Relaxed structures: NbRu4CuAl4

One point defect at a time was put into NbRu4CuAl4: Ru-on-Al antisite (next to 6 Al, 2 Cu and 6 Ru); Al vacancy (next to 2 Cu and 6 Ru); Al-on-Ru antisite (next to 4 Al, 4 Nb and 6 Ru). The perfect cell has 40 atoms. Its lattice was held, and the atoms relaxed.

NbRu4CuAl4 (Amm2), relaxed in PBEsol:
{"group": "Amm2", "cell": {"a": 3.09, "b": 4.204, "c": 20.962}, "sites": [["Al", "2a", 0, 0, 0.2016], ["Al", "2a", 0, 0, 0.3963], ["Al", "2a", 0, 0, 0.6005], ["Al", "2a", 0, 0, 0.8009], ["Cu", "2b", 0.5, 0, 0.7003], ["Nb", "2a", 0, 0, 0.9998], ["Ru", "2b", 0.5, 0, 0.1061], ["Ru", "2b", 0.5, 0, 0.295], ["Ru", "2b", 0.5, 0, 0.5006], ["Ru", "2b", 0.5, 0, 0.8989]]}

A neutral Ru-on-Al antisite (next to 6 Al, 2 Cu and 6 Ru) in NbRu4CuAl4 (Amm2), 40-atom cell, relaxed in r2SCAN:
40
Lattice="6.199 4.2204 0 6.199 -4.2204 0 -3.0995 -2.1102 -10.5062" pbc="T T T"
Nb 0 -2.11 -10.491
Nb 6.199 -2.11 -10.499
Ru -1.562 -2.111 -8.374
Ru 1.562 -2.11 -8.374
Ru 4.655 -2.11 -8.375
Ru 7.743 -2.111 -8.375
Al 3.1 -4.22 -8.328
Al 6.198 -4.219 -8.321
Al 3.1 0 -8.328
Al 6.2 -0.001 -8.321
Al 0 -2.11 -6.341
Al 3.143 -2.11 -6.323
Al 9.255 -2.11 -6.323
Ru 4.644 -4.248 -6.213
Ru 6.199 -2.11 -6.224
Ru 1.556 -0.026 -6.215
Ru 4.643 0.026 -6.215
Ru 7.754 0.027 -6.213
Al 6.201 -4.108 -4.263
Al 6.197 -0.112 -4.263
Cu 1.545 -2.11 -4.224
Cu 4.617 -2.11 -4.18
Cu 7.781 -2.11 -4.18
Al 3.1 0 -4.235
Al 9.299 0 -4.234
Cu 4.654 2.11 -4.224
Ru 1.544 -0.019 -2.228
Ru 4.655 0.019 -2.228
Ru 7.741 0.018 -2.229
Ru 10.856 -0.018 -2.229
Al 3.115 -2.11 -2.118
Al 6.199 -2.11 -2.117
Al 9.283 -2.11 -2.118
Al 6.199 2.11 -2.122
Ru 4.652 -2.111 -0.014
Ru 7.746 -2.109 -0.014
Nb 0.004 -0.004 -0.003
Nb 6.195 0.004 -0.003
Ru 4.645 2.111 -0.016
Ru 7.753 2.109 -0.016

A neutral Ru-on-Al antisite (next to 6 Al, 2 Cu and 6 Ru) in NbRu4CuAl4 (Amm2), 40-atom cell, relaxed in PBEsol:
40
Lattice="6.1795 4.2043 0 6.1795 -4.2043 0 -3.0897 -2.1021 -10.4808" pbc="T T T"
Nb 0 -2.102 -10.465
Nb 6.179 -2.102 -10.475
Ru -1.558 -2.103 -8.353
Ru 1.558 -2.102 -8.353
Ru 4.641 -2.102 -8.354
Ru 7.718 -2.102 -8.354
Al 3.09 -4.204 -8.317
Al 6.179 -4.201 -8.307
Al 3.09 0 -8.318
Al 6.18 -0.003 -8.307
Al 0 -2.102 -6.319
Al 3.137 -2.102 -6.301
Al 9.222 -2.102 -6.301
Ru 4.629 -4.231 -6.206
Ru 6.179 -2.102 -6.22
Ru 1.552 -0.025 -6.208
Ru 4.627 0.025 -6.208
Ru 7.73 0.026 -6.206
Al 6.182 -4.095 -4.254
Al 6.177 -0.109 -4.254
Cu 1.539 -2.102 -4.211
Cu 4.607 -2.102 -4.169
Cu 7.752 -2.102 -4.169
Al 3.09 0 -4.224
Al 9.269 0 -4.224
Cu 4.641 2.102 -4.211
Ru 1.538 -0.018 -2.218
Ru 4.641 0.018 -2.218
Ru 7.717 0.017 -2.22
Ru 10.822 -0.017 -2.22
Al 3.105 -2.102 -2.11
Al 6.179 -2.102 -2.106
Al 9.254 -2.102 -2.11
Al 6.179 2.102 -2.115
Ru 4.637 -2.103 -0.009
Ru 7.722 -2.101 -0.009
Nb 0.005 -0.004 -0.005
Nb 6.175 0.004 -0.005
Ru 4.63 2.103 -0.013
Ru 7.729 2.101 -0.013

A neutral Al vacancy (next to 2 Cu and 6 Ru) in NbRu4CuAl4 (Amm2), 40-atom cell, relaxed in r2SCAN:
39
Lattice="6.199 4.2204 0 6.199 -4.2204 0 -3.0995 -2.1102 -10.5062" pbc="T T T"
Ru -1.557 -2.11 -8.386
Ru 1.557 -2.11 -8.386
Ru 4.647 -2.11 -8.384
Ru 7.751 -2.11 -8.384
Al 3.1 -4.22 -8.317
Al 0 0.001 -8.33
Al 3.1 0 -8.34
Al 6.199 -0.001 -8.33
Al 0 -2.11 -6.351
Al 3.116 -2.109 -6.328
Al 6.199 -2.11 -6.329
Al 9.282 -2.111 -6.328
Ru 4.651 -4.227 -6.171
Ru 1.549 -0.006 -6.174
Ru 4.65 0.006 -6.174
Ru 7.747 0.006 -6.171
Al 6.201 -4.207 -4.207
Cu 1.535 -2.11 -4.226
Al 3.1 0 -4.223
Al 6.197 -0.014 -4.207
Al 9.299 0 -4.222
Cu 4.664 2.11 -4.226
Cu 4.704 -2.11 -4.144
Cu 7.694 -2.11 -4.144
Ru 1.561 -0.01 -2.234
Ru 4.638 0.01 -2.234
Ru 7.76 0.01 -2.235
Ru 10.837 -0.01 -2.235
Al 3.093 -2.11 -2.118
Al 3.106 2.11 -2.118
Al 6.199 2.11 -2.108
Nb 6.198 -4.154 -0.069
Nb 6.2 -0.067 -0.069
Ru 4.631 -2.111 -0.011
Ru 7.767 -2.11 -0.011
Nb 3.1 0 -0.017
Nb 9.299 0 -0.019
Ru 4.672 2.11 -0.013
Ru 7.726 2.11 -0.013

A neutral Al vacancy (next to 2 Cu and 6 Ru) in NbRu4CuAl4 (Amm2), 40-atom cell, relaxed in PBEsol:
39
Lattice="6.1795 4.2043 0 6.1795 -4.2043 0 -3.0897 -2.1021 -10.4808" pbc="T T T"
Ru -1.553 -2.102 -8.369
Ru 1.553 -2.102 -8.369
Ru 4.633 -2.102 -8.367
Ru 7.726 -2.102 -8.367
Al 3.09 -4.204 -8.307
Al 6.179 -4.204 -8.319
Al 3.09 0 -8.325
Al 6.18 0 -8.319
Al 0 -2.102 -6.333
Al 3.107 -2.102 -6.308
Al 6.179 -2.102 -6.311
Al 9.252 -2.103 -6.308
Ru 4.637 -4.211 -6.164
Ru 1.544 -0.006 -6.167
Ru 4.635 0.006 -6.167
Ru 7.722 0.006 -6.164
Al 6.181 -4.187 -4.196
Cu 1.528 -2.102 -4.212
Al 3.09 0 -4.212
Al 6.178 -0.017 -4.196
Al 9.269 0 -4.212
Cu 4.651 2.102 -4.212
Cu 4.696 -2.102 -4.123
Cu 7.663 -2.102 -4.123
Ru 1.554 -0.005 -2.222
Ru 4.626 0.005 -2.222
Ru 7.733 0.005 -2.223
Ru 10.805 -0.005 -2.223
Al 3.083 -2.102 -2.11
Al 3.096 2.102 -2.11
Al 6.179 2.102 -2.101
Nb 6.179 -4.141 -0.068
Nb 6.18 -0.064 -0.068
Ru 4.62 -2.103 -0.017
Ru 7.739 -2.102 -0.017
Nb 3.09 0 -0.016
Nb 9.269 0 -0.019
Ru 4.657 2.102 -0.01
Ru 7.702 2.102 -0.01

A neutral Al-on-Ru antisite (next to 4 Al, 4 Nb and 6 Ru) in NbRu4CuAl4 (Amm2), 40-atom cell, relaxed in r2SCAN:
40
Lattice="6.199 4.2204 0 6.199 -4.2204 0 -3.0995 -2.1102 -10.5062" pbc="T T T"
Al 1.55 -4.22 -10.417
Ru -1.55 -2.11 -8.37
Ru 1.549 -2.145 -8.43
Ru 4.649 -2.11 -8.374
Ru 7.75 -2.075 -8.43
Al 3.167 -4.22 -8.259
Al 0.007 0 -8.307
Al 3.093 0 -8.307
Al 6.132 -0.001 -8.259
Al 0.002 -2.109 -6.32
Al 3.095 -2.109 -6.32
Al 6.203 -2.111 -6.32
Al 3.097 2.109 -6.32
Ru 4.658 -4.215 -6.186
Ru 1.55 0 -6.209
Ru 4.64 -0.005 -6.186
Ru 7.749 0 -6.214
Cu 1.54 -2.111 -4.228
Cu 4.649 -2.11 -4.2
Cu 7.758 -2.11 -4.228
Al 0.001 -0.001 -4.233
Al 3.099 0.001 -4.233
Al 6.198 0.001 -4.239
Al 9.299 -0.001 -4.239
Cu 4.649 2.11 -4.229
Al 3.07 -2.111 -2.156
Al 6.229 -2.11 -2.156
Ru 1.55 0 -2.243
Ru 4.648 -0.023 -2.186
Ru 7.749 0 -2.241
Ru 10.849 0.023 -2.186
Al 3.103 2.111 -2.146
Al 6.196 2.11 -2.146
Ru 7.725 -2.112 -0.017
Nb 3.087 0.033 -0.009
Nb 6.212 0.033 -0.009
Nb 9.286 -0.033 -0.009
Ru 4.649 2.11 -0.02
Ru 7.773 2.112 -0.017
Nb 6.211 4.188 -0.009

A neutral Al-on-Ru antisite (next to 4 Al, 4 Nb and 6 Ru) in NbRu4CuAl4 (Amm2), 40-atom cell, relaxed in PBEsol:
40
Lattice="6.1795 4.2043 0 6.1795 -4.2043 0 -3.0897 -2.1021 -10.4808" pbc="T T T"
Al 1.545 -4.204 -10.393
Ru -1.545 -2.102 -8.35
Ru 1.544 -2.137 -8.41
Ru 4.635 -2.102 -8.354
Ru 7.725 -2.068 -8.41
Al 0.007 0 -8.295
Al 3.082 0 -8.295
Al 3.156 -4.204 -8.247
Al 6.113 -0.001 -8.247
Al 0.003 -2.101 -6.302
Al 3.086 -2.101 -6.301
Al 6.184 -2.103 -6.301
Al 9.266 -2.103 -6.302
Ru 4.644 -4.2 -6.176
Ru 1.545 0 -6.2
Ru 4.625 -0.005 -6.176
Ru 7.724 0 -6.206
Cu 1.535 -2.103 -4.216
Cu 4.635 -2.102 -4.187
Cu 7.734 -2.101 -4.216
Al 0.001 -0.001 -4.223
Al 3.089 0.001 -4.223
Al 6.179 0.001 -4.229
Al 9.27 -0.001 -4.229
Cu 4.635 2.102 -4.218
Ru 1.545 0 -2.234
Ru 4.634 -0.022 -2.178
Ru 7.724 0 -2.231
Ru 10.815 0.022 -2.178
Al 3.059 -2.103 -2.147
Al 6.21 -2.102 -2.147
Al 3.093 2.103 -2.136
Al 6.177 2.102 -2.136
Ru 7.699 -2.104 -0.013
Nb 3.077 0.036 -0.009
Nb 6.193 0.036 -0.008
Nb 9.255 -0.036 -0.008
Ru 4.635 2.102 -0.017
Ru 7.75 2.104 -0.013
Nb 6.193 4.169 -0.009
